Crystal record: Pb3NiTe4 (R3m)

Pb3NiTe4 was modelled from Pt3NiTe4 (R3m; itself made from PtTe by substitution) by replacing Pt by Pb.

How was it computed?
VASP relaxed the cell in rev-vdW-DF2, with PBE PAW potentials (Ni, Te, Pb_d), a 450 eV cutoff, Gaussian smearing of 0.1 eV.

Computing times, on virtual CPUs of a shared server
Method | k-points | One run
rev-vdW-DF2 (VASP) | 10×10×10 | 5.1 min on 16 CPUs
One run is the wall time to compute the 8-atom cell from scratch, at fixed geometry with those k-points, plus any analysis of its bands, orbitals and charges, which differs between methods.

The density of states is a broadened average over interpolated bands, and can be 20% or more from the value at the Fermi level itself. The properties listed below are for a state with no moment on Ni.

Where are the atoms?
The crystal is trigonal, R3m (No. 160, hexagonal axes), with a = 4.208 Å, c = 48.681 Å. Its sites are Ni 3a (0, 0, 0.6949); Te 3a (0, 0, 0.4341), 3a (0, 0, 0.0423), 3a (0, 0, 0.9485), 3a (0, 0, 0.5625); Pb 3a (0, 0, 0.3214), 3a (0, 0, 0.1929), 3a (0, 0, 0.8034).

What does the calculation predict?
Property | rev-vdW-DF2
Formation energy (eV/atom) | −0.096
Volume per atom (Å³) | 31.10
Density of states at E_F (states/eV per atom) | 0.70

It has no band gap in rev-vdW-DF2, and the states at the Fermi level are mainly Ni d and Te p.